Crystal record: Hf3Ti2O10 (I4/mmm)

Hf3Ti2O10 was modelled from Hf3Zr2O10 (I4/mmm; itself made from HfO2 by substitution) by replacing Zr by Ti.

Structure relaxed by r2SCAN in the program VASP. Relaxed separately: PBEsol (VASP) and the machine-learned potential MACE-MPA-0.

Computing times, on virtual CPUs of a shared Intel Xeon server
Method | k-points | One run
r2SCAN (VASP) | 8×8×8 | 5.8 min on 2 CPUs
PBEsol (VASP) | 8×8×8 | 4.3 min on 2 CPUs
rSCAN (VASP) | 8×8×8 | 3.7 min on 6 CPUs
MACE-MPA-0 | n/a | under 1 s on 1 CPU
One run is the wall time to compute the 15-atom cell from scratch, at fixed geometry with those k-points, plus any analysis of its bands, orbitals and charges, which differs between methods.

A machine-learned potential finds that this structure, once disturbed, distorts and gains at least 88 meV per atom.

The crystal is tetragonal (I4/mmm). Its primitive cell in extended XYZ format, in Å:
15
Lattice="0 -3.5 0 -3.5 0 0 1.75 -1.75 -12.3715" pbc="T T T"
O 0 -1.75 -1.263
O -1.75 -3.5 -11.109
O -1.75 -3.5 -3.657
O -1.75 -3.5 -1.263
O 0 -1.75 -6.186
O 0 -1.75 -3.657
O -1.75 -3.5 -8.715
O -1.75 -3.5 -6.186
O 0 -1.75 -11.109
O 0 -1.75 -8.715
Ti 0 -3.5 -9.912
Ti -1.75 -1.75 -2.46
Hf 0 0 0
Hf 0 -3.5 -4.918
Hf -1.75 -1.75 -7.454

Hf has 8 O at 2.16 Å; Ti has 8 O at 2.12 Å.

At 0 K, MACE-MPA-0 finds it unstable, with imaginary vibration at the zone centre (down to 125i cm⁻¹).

Property | r2SCAN | PBEsol | MACE-MPA-0
Band gap (eV) | 1.78 | 1.41 | n/a
Formation energy (eV/atom) | −3.516 | −3.307 | −3.346
Volume per atom (Å³) | 10.10 | 10.01 | 10.32
Harmonic-mean electron mass (m_e) | 2.135 | n/a | n/a

In r2SCAN the valence edge is mainly O p; the conduction edge is mainly Ti d.